Relaxed structures: Y3Pd2

In Y3Pd2, one Y atom in 18 (10-fold site) was replaced by Sc, Zr or Hf. All runs used one cell of 30 atoms, in which the atoms and the lattice relaxed.

Y3Pd2 (R-3), relaxed in HISS:
{"group": "R-3", "cell": {"a": 8.813, "c": 16.655}, "sites": [["Pd", "18f", 0.021, 0.6094, 0.5685], ["Y", "3a", 0, 0, 0], ["Y", "6c", 0, 0, 0.206], ["Y", "18f", 0.0152, 0.2508, 0.5923]]}

Y3Pd2 (R-3), relaxed in HSE06:
{"group": "R-3", "cell": {"a": 8.79, "c": 16.614}, "sites": [["Pd", "18f", 0.0211, 0.6097, 0.5686], ["Y", "3a", 0, 0, 0], ["Y", "6c", 0, 0, 0.2056], ["Y", "18f", 0.0148, 0.2506, 0.5922]]}

Sc substituting for Y (10-fold site) in Y3Pd2 (R-3), 1 in 18, relaxed in r2SCAN:
{"group": "R3", "cell": {"a": 8.719, "c": 33.182}, "sites": [["Pd", "9b", 0.0206, 0.6103, 0.2156], ["Pd", "9b", 0.0249, 0.6111, 0.7163], ["Pd", "9b", 0.0712, 0.3432, 0.1174], ["Pd", "9b", 0.0768, 0.3543, 0.6177], ["Sc", "3a", 0, 0, 0.1012], ["Y", "3a", 0, 0, 0.0009], ["Y", "3a", 0, 0, 0.3979], ["Y", "3a", 0, 0, 0.4995], ["Y", "3a", 0, 0, 0.6021], ["Y", "3a", 0, 0, 0.8979], ["Y", "9b", 0.0133, 0.2503, 0.2034], ["Y", "9b", 0.014, 0.2513, 0.704], ["Y", "9b", 0.0902, 0.6765, 0.4626], ["Y", "9b", 0.0958, 0.6798, 0.9631]]}

Sc substituting for Y (10-fold site) in Y3Pd2 (R-3), 1 in 18, relaxed in PBEsol:
{"group": "R3", "cell": {"a": 8.622, "c": 32.703}, "sites": [["Pd", "9b", 0.0209, 0.6104, 0.2156], ["Pd", "9b", 0.0252, 0.6112, 0.7163], ["Pd", "9b", 0.0714, 0.3438, 0.1175], ["Pd", "9b", 0.0768, 0.3545, 0.6177], ["Sc", "3a", 0, 0, 0.1008], ["Y", "3a", 0, 0, 0.0007], ["Y", "3a", 0, 0, 0.3982], ["Y", "3a", 0, 0, 0.4995], ["Y", "3a", 0, 0, 0.6019], ["Y", "3a", 0, 0, 0.898], ["Y", "9b", 0.0123, 0.2493, 0.2035], ["Y", "9b", 0.0127, 0.2504, 0.704], ["Y", "9b", 0.0904, 0.6758, 0.4627], ["Y", "9b", 0.0957, 0.6788, 0.9631]]}

Sc substituting for Y (10-fold site) in Y3Pd2 (R-3), 1 in 18, relaxed in HSE06:
{"group": "R3", "cell": {"a": 8.731, "c": 33.328}, "sites": [["Pd", "9b", 0.0207, 0.6094, 0.2156], ["Pd", "9b", 0.0246, 0.6107, 0.7162], ["Pd", "9b", 0.0718, 0.3431, 0.1175], ["Pd", "9b", 0.0778, 0.3547, 0.6178], ["Sc", "3a", 0, 0, 0.1013], ["Y", "3a", 0, 0, 0.0009], ["Y", "3a", 0, 0, 0.3977], ["Y", "3a", 0, 0, 0.4997], ["Y", "3a", 0, 0, 0.6025], ["Y", "3a", 0, 0, 0.8976], ["Y", "9b", 0.0132, 0.25, 0.2036], ["Y", "9b", 0.0141, 0.2513, 0.7042], ["Y", "9b", 0.0897, 0.6764, 0.4625], ["Y", "9b", 0.0959, 0.6797, 0.9629]]}

Zr substituting for Y (10-fold site) in Y3Pd2 (R-3), 1 in 18, relaxed in r2SCAN:
{"group": "R3", "cell": {"a": 8.714, "c": 33.222}, "sites": [["Pd", "9b", 0.0077, 0.4024, 0.2154], ["Pd", "9b", 0.0209, 0.4092, 0.716], ["Pd", "9b", 0.0775, 0.7231, 0.1177], ["Pd", "9b", 0.083, 0.7228, 0.6167], ["Y", "3a", 0, 0, 0.1027], ["Y", "3a", 0, 0, 0.3973], ["Y", "3a", 0, 0, 0.4997], ["Y", "3a", 0, 0, 0.601], ["Y", "3a", 0, 0, 0.9999], ["Y", "9b", 0.01, 0.7562, 0.2043], ["Y", "9b", 0.0119, 0.7617, 0.7035], ["Y", "9b", 0.0948, 0.4134, 0.9625], ["Y", "9b", 0.0969, 0.4192, 0.4635], ["Zr", "3a", 0, 0, 0.9004]]}

Zr substituting for Y (10-fold site) in Y3Pd2 (R-3), 1 in 18, relaxed in PBEsol:
{"group": "R3", "cell": {"a": 8.623, "c": 32.695}, "sites": [["Pd", "9b", 0.0091, 0.4037, 0.2155], ["Pd", "9b", 0.0212, 0.4093, 0.716], ["Pd", "9b", 0.0776, 0.7228, 0.1177], ["Pd", "9b", 0.0829, 0.723, 0.6168], ["Y", "3a", 0, 0, 0.1024], ["Y", "3a", 0, 0, 0.3976], ["Y", "3a", 0, 0, 0.4998], ["Y", "3a", 0, 0, 0.6009], ["Y", "3a", 0, 0, 0.9999], ["Y", "9b", 0.0099, 0.7574, 0.2042], ["Y", "9b", 0.011, 0.7617, 0.7035], ["Y", "9b", 0.0951, 0.4146, 0.9625], ["Y", "9b", 0.0971, 0.4202, 0.4635], ["Zr", "3a", 0, 0, 0.9004]]}

Zr substituting for Y (10-fold site) in Y3Pd2 (R-3), 1 in 18, relaxed in HSE06:
{"group": "R3", "cell": {"a": 8.719, "c": 33.404}, "sites": [["Pd", "9b", 0.0069, 0.4022, 0.2153], ["Pd", "9b", 0.0213, 0.4101, 0.716], ["Pd", "9b", 0.0793, 0.7244, 0.1178], ["Pd", "9b", 0.0837, 0.7234, 0.6168], ["Y", "3a", 0, 0, 0.1031], ["Y", "3a", 0, 0, 0.3969], ["Y", "3a", 0, 0, 0.4995], ["Y", "3a", 0, 0, 0.6011], ["Y", "3a", 0, 0, 0.9999], ["Y", "9b", 0.009, 0.7546, 0.2046], ["Y", "9b", 0.0113, 0.7616, 0.7037], ["Y", "9b", 0.0945, 0.4131, 0.9623], ["Y", "9b", 0.0973, 0.4201, 0.4633], ["Zr", "3a", 0, 0, 0.9005]]}

Hf substituting for Y (10-fold site) in Y3Pd2 (R-3), 1 in 18, relaxed in r2SCAN:
{"group": "R3", "cell": {"a": 8.698, "c": 33.31}, "sites": [["Hf", "3a", 0, 0, 0.0991], ["Pd", "9b", 0.0212, 0.6103, 0.2156], ["Pd", "9b", 0.0291, 0.6112, 0.7168], ["Pd", "9b", 0.0673, 0.3367, 0.1179], ["Pd", "9b", 0.0758, 0.3541, 0.6173], ["Y", "3a", 0, 0, 0.3989], ["Y", "3a", 0, 0, 0.5001], ["Y", "3a", 0, 0, 0.6025], ["Y", "3a", 0, 0, 0.8974], ["Y", "3a", 0, 0, 0.9998], ["Y", "9b", 0.0106, 0.248, 0.2033], ["Y", "9b", 0.0148, 0.2536, 0.7043], ["Y", "9b", 0.0886, 0.6761, 0.4624], ["Y", "9b", 0.095, 0.6781, 0.9631]]}

Hf substituting for Y (10-fold site) in Y3Pd2 (R-3), 1 in 18, relaxed in PBEsol:
{"group": "R3", "cell": {"a": 8.607, "c": 32.798}, "sites": [["Hf", "3a", 0, 0, 0.9011], ["Pd", "9b", 0.0054, 0.402, 0.2154], ["Pd", "9b", 0.021, 0.4093, 0.716], ["Pd", "9b", 0.0777, 0.7229, 0.1177], ["Pd", "9b", 0.0843, 0.7223, 0.6167], ["Y", "3a", 0, 0, 0.0003], ["Y", "3a", 0, 0, 0.1024], ["Y", "3a", 0, 0, 0.3978], ["Y", "3a", 0, 0, 0.5], ["Y", "3a", 0, 0, 0.6008], ["Y", "9b", 0.009, 0.7561, 0.2041], ["Y", "9b", 0.0108, 0.7618, 0.7035], ["Y", "9b", 0.0945, 0.4143, 0.9625], ["Y", "9b", 0.0964, 0.4197, 0.4633]]}

Hf substituting for Y (10-fold site) in Y3Pd2 (R-3), 1 in 18, relaxed in HISS:
{"group": "R3", "cell": {"a": 8.733, "c": 33.512}, "sites": [["Hf", "3a", 0, 0, 0.9003], ["Pd", "9b", 0.003, 0.4008, 0.2154], ["Pd", "9b", 0.0213, 0.4102, 0.716], ["Pd", "9b", 0.0796, 0.7247, 0.1177], ["Pd", "9b", 0.0845, 0.7228, 0.6165], ["Y", "3a", 0, 0, 0.1031], ["Y", "3a", 0, 0, 0.3968], ["Y", "3a", 0, 0, 0.4997], ["Y", "3a", 0, 0, 0.6017], ["Y", "3a", 0, 0, 0.9998], ["Y", "9b", 0.0094, 0.7544, 0.2045], ["Y", "9b", 0.0112, 0.7614, 0.7037], ["Y", "9b", 0.0948, 0.4126, 0.9622], ["Y", "9b", 0.0963, 0.4192, 0.4634]]}

Hf substituting for Y (10-fold site) in Y3Pd2 (R-3), 1 in 18, relaxed in HSE06:
{"group": "R3", "cell": {"a": 8.708, "c": 33.473}, "sites": [["Hf", "3a", 0, 0, 0.9007], ["Pd", "9b", 0.0034, 0.401, 0.2153], ["Pd", "9b", 0.0213, 0.4101, 0.716], ["Pd", "9b", 0.079, 0.7241, 0.1178], ["Pd", "9b", 0.0846, 0.7228, 0.6166], ["Y", "3a", 0, 0, 0], ["Y", "3a", 0, 0, 0.1029], ["Y", "3a", 0, 0, 0.3971], ["Y", "3a", 0, 0, 0.4997], ["Y", "3a", 0, 0, 0.6013], ["Y", "9b", 0.0092, 0.7544, 0.2045], ["Y", "9b", 0.011, 0.7615, 0.7037], ["Y", "9b", 0.0944, 0.4128, 0.9623], ["Y", "9b", 0.096, 0.4193, 0.4632]]}
